Relaxed structures: In2GaAs2Sb

The amount of Hf in In2GaAs2Sb was varied, by putting it in place of one In atom (site 1 of 4) in cells of 24 and 12 atoms. In each cell the atoms and the lattice relaxed.

In2GaAs2Sb (Pm), relaxed in PBEsol (our DFT code):
{"group": "Pm", "cell": {"a": 7.469, "b": 4.323, "c": 10.522, "beta": 90.46}, "sites": [["As", "1a", 0.3346, 0, 0.3353], ["As", "1b", 0.1585, 0.5, 0.67], ["As", "1b", 0.4821, 0.5, 0.9985], ["As", "1b", 0.8361, 0.5, 0.3431], ["Ga", "1b", 0.1731, 0.5, 0.9074], ["Ga", "1b", 0.8492, 0.5, 0.5791], ["In", "1a", 0.0011, 0, 0.259], ["In", "1a", 0.3218, 0, 0.5834], ["In", "1a", 0.652, 0, 0.9202], ["In", "1b", 0.499, 0.5, 0.2531], ["Sb", "1a", 0.0116, 0, 0.9941], ["Sb", "1a", 0.681, 0, 0.6569]]}

In2GaAs2Sb (Pm), relaxed in SOGGA (VASP):
{"group": "Pm", "cell": {"a": 7.443, "b": 4.309, "c": 10.485, "beta": 90.47}, "sites": [["As", "1a", 0.3348, 0, 0.3353], ["As", "1b", 0.1584, 0.5, 0.67], ["As", "1b", 0.4818, 0.5, 0.9986], ["As", "1b", 0.8361, 0.5, 0.3431], ["Ga", "1b", 0.1729, 0.5, 0.9073], ["Ga", "1b", 0.8494, 0.5, 0.5791], ["In", "1a", 0.0012, 0, 0.2591], ["In", "1a", 0.3217, 0, 0.5835], ["In", "1a", 0.6518, 0, 0.9203], ["In", "1b", 0.4992, 0.5, 0.253], ["Sb", "1a", 0.0116, 0, 0.9941], ["Sb", "1a", 0.6811, 0, 0.6568]]}

In2GaAs2Sb (Pm), relaxed in HSE06 (our DFT code):
{"group": "Pm", "cell": {"a": 7.499, "b": 4.328, "c": 10.574, "beta": 90.39}, "sites": [["As", "1a", 0.3339, 0, 0.3354], ["As", "1b", 0.1582, 0.5, 0.6698], ["As", "1b", 0.4831, 0.5, 0.9986], ["As", "1b", 0.8357, 0.5, 0.343], ["Ga", "1b", 0.1737, 0.5, 0.9076], ["Ga", "1b", 0.8487, 0.5, 0.5792], ["In", "1a", 0.0014, 0, 0.2587], ["In", "1a", 0.3221, 0, 0.583], ["In", "1a", 0.6533, 0, 0.9198], ["In", "1b", 0.4987, 0.5, 0.253], ["Sb", "1a", 0.0114, 0, 0.9945], ["Sb", "1a", 0.6796, 0, 0.6572]]}

Hf substituting for In (site 1 of 4) in In2GaAs2Sb (Pm), 12.5% Hf, relaxed in r2SCAN (our DFT code):
24
Lattice="7.5274 -4.3346 -0.0414 -7.5274 -4.3346 0.0414 0.0588 4.3346 -10.5938" pbc="T T T"
As -3.583 -2.165 -10.541
Sb -0.029 0 -10.522
As -3.583 2.165 -10.541
In 2.662 0 -9.754
In -4.891 0 -9.732
Ga -1.272 -2.152 -9.594
Ga -1.272 2.152 -9.594
As -1.135 -2.175 -7.09
As -1.135 2.175 -7.09
Sb 2.465 -4.335 -6.972
Sb 2.456 0 -6.97
In -2.382 -4.335 -6.171
Ga 1.179 -2.167 -6.16
In -2.354 0 -6.168
Ga -6.348 -2.168 -6.119
As -2.499 -4.335 -3.553
As -6.289 -2.175 -3.603
As 1.239 -2.16 -3.644
As -2.435 0 -3.499
Hf 0.042 0 -2.802
In -0.026 -4.335 -2.723
In 3.787 -2.15 -2.673
In -3.74 -2.184 -2.632
Sb 7.385 -4.335 -0.042

Hf substituting for In (site 1 of 4) in In2GaAs2Sb (Pm), 12.5% Hf, relaxed in PBEsol (our DFT code):
24
Lattice="7.5091 -4.3274 -0.0525 -7.5091 -4.3274 0.0525 0.0746 4.3274 -10.5102" pbc="T T T"
As -3.568 -2.16 -10.45
As -3.568 2.16 -10.45
Sb -0.014 0 -10.421
In -4.879 0 -9.669
In 2.671 0 -9.685
Ga -1.259 -2.146 -9.52
Ga -1.259 2.146 -9.52
As -1.122 -2.174 -7.027
As -1.122 2.174 -7.027
Sb 2.477 -4.327 -6.924
Sb 2.458 0 -6.912
In -2.368 -4.327 -6.128
Ga -6.318 -2.16 -6.066
Ga 1.191 -2.167 -6.119
In -2.329 0 -6.115
As -6.263 -2.164 -3.557
As 1.246 -2.164 -3.61
As -2.483 -4.327 -3.521
As -2.421 0 -3.448
Hf 0.057 0 -2.794
In -0.019 -4.327 -2.689
In 3.785 -2.139 -2.66
In -3.724 -2.188 -2.607
Sb 7.347 -4.327 -0.065

Hf substituting for In (site 1 of 4) in In2GaAs2Sb (Pm), 12.5% Hf, relaxed in SOGGA (VASP):
24
Lattice="7.4693 -4.306 -0.0539 -7.4693 -4.306 0.0539 0.0764 4.306 -10.4899" pbc="T T T"
As -3.547 -2.148 -10.431
Sb -0.012 0 -10.409
As -3.547 2.148 -10.431
In -4.869 0 -9.661
In 2.66 0 -9.659
Ga -1.254 -2.131 -9.492
Ga -1.254 2.131 -9.492
As -1.114 -2.162 -7.012
As -1.114 2.162 -7.012
Sb 2.469 -4.306 -6.927
Sb 2.446 0 -6.898
In -2.352 -4.306 -6.11
Ga 1.188 -2.161 -6.105
Ga -6.281 -2.145 -6.051
In -2.315 0 -6.092
As 1.249 -2.162 -3.61
As -6.22 -2.144 -3.556
As -2.478 -4.306 -3.512
As -2.397 0 -3.438
Hf 0.078 0 -2.79
In -0.022 -4.306 -2.688
In 3.767 -2.137 -2.651
In -3.702 -2.169 -2.597
Sb 7.285 -4.306 -0.075

Hf substituting for In (site 1 of 4) in In2GaAs2Sb (Pm), 12.5% Hf, relaxed in HSE06 (our DFT code):
24
Lattice="7.5282 -4.3349 -0.043 -7.5282 -4.3349 0.043 0.0609 4.3349 -10.6065" pbc="T T T"
As -3.591 -2.166 -10.56
Sb 7.452 0 -10.623
As -3.591 2.166 -10.56
Sb -0.028 0 -10.532
In 2.663 0 -9.763
In -4.883 0 -9.736
Ga -1.28 -2.151 -9.607
Ga -1.28 2.151 -9.607
As -1.142 -2.178 -7.098
As -1.142 2.178 -7.098
Sb 2.478 -4.335 -6.982
Sb 2.46 0 -6.982
In -2.385 -4.335 -6.171
Ga 1.179 -2.17 -6.173
In -2.346 0 -6.179
Ga -6.349 -2.165 -6.13
As -2.493 -4.335 -3.552
As -6.292 -2.17 -3.606
As 1.236 -2.165 -3.649
As -2.421 0 -3.518
Hf 0.052 0 -2.79
In -0.026 -4.335 -2.718
In 3.795 -2.16 -2.688
In -3.733 -2.175 -2.645

Hf substituting for In (site 1 of 4) in In2GaAs2Sb (Pm), 25% Hf, relaxed in r2SCAN (our DFT code):
12
Lattice="0 -4.2958 0 7.5377 0 -0.1057 -0.1491 0 10.6284" pbc="T T T"
As 3.888 -2.148 -0.008
In 2.559 0 0.785
Ga 6.199 -2.148 0.939
As 6.334 -2.148 3.447
Sb 2.418 0 3.588
Ga 1.118 -2.148 4.411
In 5.108 0 4.405
As 1.064 -2.148 6.925
As 4.956 0 7.061
Hf -0.106 0 7.815
In 3.638 -2.148 7.945
Sb 7.23 0 10.51

Hf substituting for In (site 1 of 4) in In2GaAs2Sb (Pm), 25% Hf, relaxed in PBEsol (our DFT code):
12
Lattice="0 -4.286 0 7.5046 0 -0.146 -0.2064 0 10.5476" pbc="T T T"
As 3.849 -2.143 -0.033
In 2.526 0 0.752
Ga 6.151 -2.143 0.904
As 6.298 -2.143 3.391
Sb 2.422 0 3.546
Ga 1.121 -2.143 4.35
In 5.101 0 4.368
As 1.006 -2.143 6.85
As 4.893 0 7.014
Hf -0.137 0 7.752
In 3.557 -2.143 7.855
Sb 7.106 0 10.386

Hf substituting for In (site 1 of 4) in In2GaAs2Sb (Pm), 25% Hf, relaxed in SOGGA (VASP):
12
Lattice="0 -4.2652 0 7.4671 0 -0.1769 -0.2497 0 10.508" pbc="T T T"
As 3.824 -2.133 -0.042
In 2.49 0 0.718
Ga 6.118 -2.133 0.888
As 6.265 -2.133 3.364
Sb 2.415 0 3.506
Ga 1.124 -2.133 4.322
In 5.08 0 4.352
As 0.975 -2.133 6.803
As 4.818 0 6.984
Hf -0.17 0 7.712
In 3.493 -2.133 7.825
Sb 6.997 0 10.302
